Relaxed structures: Ca3Pd8Au

One point defect at a time was put into Ca3Pd8Au: Ca vacancy (next to 3 Au, 1 Ca and 12 Pd); Pd vacancy (site 1 of 4). The perfect cell has 36 atoms. Its lattice was held, and the atoms relaxed.

Ca3Pd8Au (Cm), relaxed in r2SCAN:
{"group": "Cm", "cell": {"a": 9.275, "b": 5.355, "c": 9.298, "beta": 109.42}, "sites": [["Au", "2a", 0.1358, 0.5, 0.9091], ["Ca", "2a", 0.0159, 0.5, 0.5469], ["Ca", "2a", 0.13, 0, 0.3901], ["Ca", "2a", 0.4998, 0.5, 0], ["Pd", "2a", 0.0682, 0.5, 0.2037], ["Pd", "2a", 0.0692, 0, 0.706], ["Pd", "2a", 0.3178, 0, 0.9546], ["Pd", "2a", 0.3181, 0.5, 0.4552], ["Pd", "4b", 0.3177, 0.2505, 0.2039], ["Pd", "4b", 0.3193, 0.2497, 0.7067]]}

Ca3Pd8Au (Cm), relaxed in PBEsol:
{"group": "Cm", "cell": {"a": 9.196, "b": 5.309, "c": 9.222, "beta": 109.41}, "sites": [["Au", "2a", 0.3654, 0, 0.0952], ["Ca", "2a", 0.3697, 0.5, 0.609], ["Ca", "2a", 0.4853, 0, 0.4564], ["Ca", "2a", 0.4993, 0.5, 0.9978], ["Pd", "2a", 0.1815, 0, 0.5442], ["Pd", "2a", 0.1817, 0.5, 0.0448], ["Pd", "2a", 0.4305, 0.5, 0.2924], ["Pd", "2a", 0.4317, 0, 0.7964], ["Pd", "4b", 0.1804, 0.25, 0.292], ["Pd", "4b", 0.1826, 0.2491, 0.7965]]}

A neutral Ca vacancy (next to 3 Au, 1 Ca and 12 Pd) in Ca3Pd8Au (Cm), 36-atom cell, relaxed in r2SCAN:
35
Lattice="0 9.2746 0 -8.0321 4.6373 0 -2.6774 1.5458 8.7695" pbc="T T T"
Ca -0.015 9.182 0.044
Ca -5.282 9.334 0.044
Pd -2.641 1.614 0.404
Pd -5.438 6.231 0.392
Pd -8.072 10.755 0.404
Au -4.774 3.445 0.632
Au -2.693 7.049 0.632
Au -7.995 7.707 0.754
Pd -2.697 3.141 2.547
Pd -1.391 5.402 2.547
Pd -1.362 0.839 2.607
Pd -6.733 5.427 2.591
Pd -4.063 5.437 2.552
Pd -5.389 7.755 2.591
Pd -6.763 10.035 2.607
Pd -4.056 10.117 2.596
Pd -8.112 12.366 2.596
Ca -5.394 3.129 3.92
Ca -2.729 7.744 3.92
Ca -8.021 7.723 3.993
Pd -2.72 4.662 4.758
Pd -5.368 9.291 4.792
Pd -8.053 13.916 4.792
Ca -2.706 1.566 5.353
Ca -8.064 10.835 5.353
Ca -5.351 6.181 5.673
Pd -9.378 8.506 6.935
Pd -3.991 3.836 6.99
Pd -8.071 6.195 6.971
Pd -2.64 6.176 6.99
Pd -6.723 8.529 6.971
Pd -3.985 8.515 6.957
Pd -5.346 10.809 7.024
Pd -9.356 13.137 7.024
Pd -6.689 13.105 6.957

A neutral Ca vacancy (next to 3 Au, 1 Ca and 12 Pd) in Ca3Pd8Au (Cm), 36-atom cell, relaxed in PBEsol:
35
Lattice="0 9.1955 0 -7.9636 4.5978 0 -2.6545 1.5326 8.6977" pbc="T T T"
Ca -0.01 9.142 0.016
Ca -5.267 9.231 0.016
Pd -2.628 1.591 0.391
Pd -5.36 6.16 0.383
Pd -8.001 10.676 0.391
Au -4.909 3.304 0.702
Au -2.661 7.197 0.702
Au -8.002 7.685 0.783
Pd -2.665 3.106 2.503
Pd -4.001 5.375 2.495
Pd -1.368 5.352 2.503
Pd -1.338 0.819 2.564
Pd -6.652 5.363 2.554
Pd -5.316 7.677 2.554
Pd -6.687 9.945 2.564
Pd -4.014 10.02 2.552
Pd -8.03 12.259 2.552
Ca -5.333 3.096 3.931
Ca -2.693 7.668 3.931
Ca -7.948 7.654 3.974
Pd -2.682 4.614 4.711
Pd -5.316 9.206 4.746
Pd -7.976 13.794 4.746
Ca -2.669 1.547 5.301
Ca -7.983 10.734 5.301
Ca -5.305 6.128 5.591
Pd -3.959 3.81 6.929
Pd -7.989 6.133 6.929
Pd -2.625 6.121 6.929
Pd -9.297 8.433 6.896
Pd -6.651 8.449 6.929
Pd -3.961 8.441 6.916
Pd -6.636 13.003 6.916
Pd -5.301 10.716 6.966
Pd -9.276 13.026 6.966

A neutral Pd vacancy (site 1 of 4) in Ca3Pd8Au (Cm), 36-atom cell, relaxed in r2SCAN:
35
Lattice="0 9.2746 0 -8.0321 4.6373 0 -2.6774 1.5458 8.7695" pbc="T T T"
Ca -7.981 4.665 0
Ca -2.726 4.665 0.015
Ca -5.353 9.216 0
Pd -2.699 10.794 0.397
Pd -8.02 10.852 0.397
Au -8.057 7.743 0.782
Au -2.613 7.77 0.791
Au -5.358 12.29 0.791
Pd -6.674 5.431 2.492
Pd -4.04 5.424 2.541
Pd -5.363 7.702 2.492
Pd -1.335 0.784 2.566
Pd -2.698 3.095 2.558
Pd -1.352 5.426 2.558
Pd -6.701 10.039 2.566
Pd -4.019 10.027 2.594
Pd -8.016 12.379 2.594
Ca -5.356 3.092 3.967
Ca -8.038 7.732 3.95
Ca -2.678 7.73 3.967
Pd -2.67 4.633 4.783
Pd -8.001 4.702 4.778
Pd -5.395 9.216 4.778
Ca -2.677 1.548 5.352
Ca -5.35 6.181 5.355
Ca -8.034 10.819 5.352
Pd -6.694 3.87 6.979
Pd -4.01 3.863 7
Pd -2.673 6.178 7
Pd -9.358 8.494 7.046
Pd -4.021 8.499 6.979
Pd -5.36 10.811 6.957
Pd -9.365 13.149 6.957
Pd -8.027 6.198 7.081
Pd -6.703 8.49 7.081

A neutral Pd vacancy (site 1 of 4) in Ca3Pd8Au (Cm), 36-atom cell, relaxed in PBEsol:
35
Lattice="0 9.1955 0 -7.9636 4.5978 0 -2.6545 1.5326 8.6977" pbc="T T T"
Pd -2.673 10.704 0.388
Pd -7.952 10.757 0.388
Au -8.034 7.703 0.812
Au -2.565 7.719 0.817
Au -5.313 12.155 0.817
Pd -1.318 0.775 2.532
Pd -2.669 3.07 2.526
Pd -6.613 5.382 2.468
Pd -4.003 5.376 2.513
Pd -1.339 5.375 2.526
Pd -5.313 7.634 2.468
Pd -6.639 9.949 2.532
Pd -3.984 9.941 2.558
Pd -7.947 12.273 2.558
Ca -7.965 7.664 3.949
Ca -5.309 3.065 3.959
Ca -2.654 7.663 3.959
Pd -2.647 4.594 4.739
Pd -7.935 4.653 4.734
Pd -5.343 9.143 4.734
Ca -2.655 1.534 5.301
Ca -5.304 6.128 5.305
Ca -7.965 10.727 5.301
Pd -6.641 3.837 6.927
Pd -3.976 3.834 6.944
Pd -2.654 6.124 6.944
Pd -3.989 8.431 6.927
Pd -5.313 10.718 6.904
Pd -9.284 13.036 6.904
Pd -7.961 6.144 7.017
Pd -9.282 8.424 6.989
Pd -6.646 8.42 7.017
Ca -10.557 6.166 8.681
Ca -5.373 6.167 8.694
Ca -7.964 10.657 8.681
